Li3MnB2O6 (P21/c)

The starting structure is that of Li3ScB2O6 (P21/c), with Sc replaced by Mn.

Method
VASP relaxed the atoms and the lattice in PBE+U, with PBE PAW potentials (Li_sv, B, O, Mn_pv), a 520 eV cutoff, Gaussian smearing of 0.05 eV, U = 3.9 eV on Mn d and 6×4×3 k-points along the computed cell's own vectors. r2SCAN was run once at that geometry, with no U, from the same starting spins. The spins are collinear and spin–orbit coupling is left out, so no moment has an orbital part. An atom's moment is the part within a sphere round it, so the atoms' moments needn't add up to the cell's. In a test, such moments on V to Ni lay typically 0.2 to 0.4 μB from measured ordered moments. In a test, a search of spin orders like the one below ended with antiparallel spins for three in four known antiferromagnets, and with parallel ones for seven in eight ferromagnets.

Computing times, on virtual CPUs of a shared Intel Xeon server
Method | k-points | Work | Runs | Total CPU time
PBE+U (VASP) | 6×4×3 | 1 cell of 24 atoms, relaxed | 5 | 98 min
r2SCAN (VASP) | 6×4×3 | 1 cell of 24 atoms, fixed geometry | 1 | 55 min
A total includes any relaxation, mostly from another method's geometry, and further runs for band edges, spin states, other properties or references, whose cells and meshes can differ.

The PBE+U formation energy is against the pure elements, each relaxed by the same method but with no U on Mn. It includes the fitted corrections of Wang et al. (2021) that the Materials Project uses: −0.687 eV for each O and −1.668 eV for each Mn. In a test on known compounds, such values lay typically 0.05 eV per atom from measured enthalpies, and over 0.18 in one case of ten. It doesn't show whether the crystal is stable against other compounds.

Results
Property | Method and value
Net spin moment of the 24-atom cell | PBE+U gives 0.00 μB, r2SCAN gives 0.00 μB
Formation energy | PBE+U gives −2.538 eV/atom
Volume | PBE+U gives 9.46 Å³ per atom

In PBE+U the state given has antiparallel spins that cancel, and a gap at the computed k-points. Its spins started with sizes of 5 μB on Mn. The crystal was first relaxed from a start with parallel spins, and one other pattern of signs was then tried at that geometry. That lay 3 meV per atom of Mn below the first state, so it was relaxed in its turn and is the one given. The first had parallel spins, with a net moment of 8.00 μB for this cell. So small a difference leaves the true order open. The relaxation kept the symmetry of the atoms and their starting spins. Any distortions of under 0.02 Å were then averaged out.

Structure
The crystal is monoclinic (P21/c). Its 24-atom cell in POSCAR format:
Li3MnB2O6
1.0
4.6871 0 0.0196
0 5.7995 0
-4.5601 0 8.335
Li B O Mn
6 4 12 2
Direct
0.6948 0.2578 0.2085
0.6948 0.2422 0.7085
0.3052 0.7578 0.2915
0.3052 0.7422 0.7915
0 0.5 0
0 0 0.5
0.5979 0.7904 0.618
0.4021 0.2904 0.882
0.4021 0.2096 0.382
0.5979 0.7096 0.118
0.6093 0.5896 0.2444
0.6093 0.9104 0.7444
0.7031 0.2745 0.5105
0.2969 0.7745 0.9895
0.1244 0.2484 0.3972
0.3907 0.4104 0.7556
0.2969 0.7255 0.4895
0.7031 0.2255 0.0105
0.3907 0.0896 0.2556
0.1244 0.2516 0.8972
0.8756 0.7484 0.1028
0.8756 0.7516 0.6028
0 0.5 0.5
0 0 0

Spin moments in μB, in the same order of atoms:
PBE+U: 0.00 0.00 0.00 0.00 0.00 0.00 0.00 0.00 0.00 0.00 0.04 −0.04 −0.02 0.02 −0.03 0.04 −0.02 0.02 −0.04 0.03 0.03 −0.03 3.88 −3.88
r2SCAN: 0.00 0.00 0.00 0.00 0.00 0.00 0.00 0.00 0.00 0.00 0.05 −0.05 0.00 0.00 −0.01 0.05 0.00 0.00 −0.05 0.01 0.01 −0.01 3.77 −3.77